Relaxed structures: MoWN2

One point defect at a time was put into MoWN2: N vacancy (next to 6 Mo); Mo vacancy; W-on-Mo antisite. The perfect cell has 32 atoms. Its lattice was held, and the atoms relaxed.

A neutral N vacancy (next to 6 Mo) in MoWN2 (P-6m2), 32-atom cell, relaxed in PBEsol (VASP):
{"group": "P-6m2", "cell": {"a": 5.697, "c": 11.414}, "sites": [["Mo", "2i", "2/3", "1/3", 0.1232], ["Mo", "6n", 0.1662, 0.3324, 0.1224], ["N", "1b", 0, 0, 0.5], ["N", "2g", 0, 0, 0.2443], ["N", "3j", 0.0037, 0.5019, 0], ["N", "3k", 0.0016, 0.5008, 0.5], ["N", "6n", 0.5013, 0.0026, 0.2519], ["W", "2i", "2/3", "1/3", 0.3745], ["W", "6n", 0.1661, 0.3323, 0.373]]}

A neutral Mo vacancy in MoWN2 (P-6m2), 32-atom cell, relaxed in PBEsol (VASP):
{"group": "P3m1", "cell": {"a": 5.697, "c": 11.414}, "sites": [["Mo", "1b", "1/3", "2/3", 0.3627], ["Mo", "3d", 0.3271, 0.1635, 0.3728], ["Mo", "3d", 0.3327, 0.1663, 0.1267], ["N", "1c", "2/3", "1/3", 0.0035], ["N", "1c", "2/3", "1/3", 0.2427], ["N", "1c", "2/3", "1/3", 0.4993], ["N", "1c", "2/3", "1/3", 0.7524], ["N", "3d", 0.1654, 0.3308, 0.9956], ["N", "3d", 0.1656, 0.3311, 0.251], ["N", "3d", 0.1667, 0.3334, 0.5024], ["N", "3d", 0.1671, 0.3342, 0.752], ["W", "1b", "1/3", "2/3", 0.6232], ["W", "1b", "1/3", "2/3", 0.884], ["W", "3d", 0.3295, 0.1647, 0.8771], ["W", "3d", 0.3309, 0.1655, 0.6243]]}

A neutral W-on-Mo antisite in MoWN2 (P-6m2), 32-atom cell, relaxed in PBEsol (VASP):
{"group": "P3m1", "cell": {"a": 5.697, "c": 11.414}, "sites": [["Mo", "1a", 0, 0, 0.3743], ["Mo", "3d", 0.0013, 0.5007, 0.1265], ["Mo", "3d", 0.0018, 0.5009, 0.3735], ["N", "1b", "1/3", "2/3", 0.2506], ["N", "1b", "1/3", "2/3", 0.5037], ["N", "1b", "1/3", "2/3", 0.7501], ["N", "1b", "1/3", "2/3", 0.996], ["N", "3d", 0.3308, 0.1654, 0.9979], ["N", "3d", 0.3309, 0.1655, 0.2485], ["N", "3d", 0.3337, 0.1668, 0.7499], ["N", "3d", 0.3339, 0.1669, 0.5036], ["W", "1a", 0, 0, 0.1262], ["W", "1a", 0, 0, 0.624], ["W", "1a", 0, 0, 0.8749], ["W", "3d", 0.0005, 0.5002, 0.6242], ["W", "3d", 0.0009, 0.5005, 0.876]]}
